Lu4Pd5In (P4/mmm)

This crystal was modelled from Sc4Pd5In (P4/mmm) by replacing Sc by Lu.

How was it computed?
Our DFT code relaxed the cell in r2SCAN, with our DFT code's soft PAW datasets, plane waves to 500 eV, Gaussian smearing of 0.1 eV. A copy was also relaxed with the hybrid HSE06 (our DFT code), PBEsol (our DFT code) and the machine-learned potential SevenNet-l3i5.

Computing times, on virtual CPUs of a shared AMD EPYC server
Method | k-points | One run
r2SCAN (our DFT code) | 10×10×2 | 95 s on 1 CPU
PBEsol (our DFT code) | 10×10×2 | 57 s on 1 CPU
r2SCAN+SOC (our DFT code) | 10×10×2 | 71 s on 4 CPUs
r2SCAN-L (VASP) | 10×10×2 | not given
HSE06 (our DFT code) | 10×10×2 | 63 s on 8 CPUs
SevenNet-l3i5 | n/a | under 1 s on 1 CPU
One run is the wall time to compute the 10-atom cell from scratch, at fixed geometry with those k-points, plus any analysis of its bands, orbitals and charges, which differs between methods.

HSE06 tends to make a metal's bands too wide and its moments too large, so a GGA is often nearer to measurement. The density of states is a broadened average over interpolated bands, and can be 20% or more from the value at the Fermi level itself.

Where are the atoms?
The crystal is tetragonal (P4/mmm). Its primitive cell in extended XYZ format, in Å:
10
Lattice="3.4002 0 0 0 3.4002 0 0 0 16.8606" pbc="T T T"
Lu 0 0 1.724
Lu 0 0 15.136
Lu 0 0 5.172
Lu 0 0 11.689
Pd 1.7 1.7 0
Pd 1.7 1.7 3.472
Pd 1.7 1.7 13.388
Pd 1.7 1.7 6.865
Pd 1.7 1.7 9.995
In 0 0 8.43

What does the calculation predict?
Property | r2SCAN | HSE06 | PBEsol | SevenNet-l3i5
Formation energy (eV/atom) | −0.886 | −0.994 | −0.833 | −0.896
Volume per atom (Å³) | 19.49 | 19.89 | 19.04 | 19.99
Bulk modulus (GPa) | 112 | n/a | 116 | 102
Density of states at E_F (states/eV per atom) | 0.54 | 0.48 | 0.57 | n/a
Shear modulus (GPa) | 43 | n/a | 45 | 20
Debye temperature from elasticity (K) | 241 | n/a | 244 | 168
Highest phonon at Γ (cm⁻¹) | n/a | n/a | 150 | 133

It has no band gap in r2SCAN. It has none in HSE06 either.

What is known of its stability?
At 0 K, PBEsol finds no imaginary vibration at the zone centre.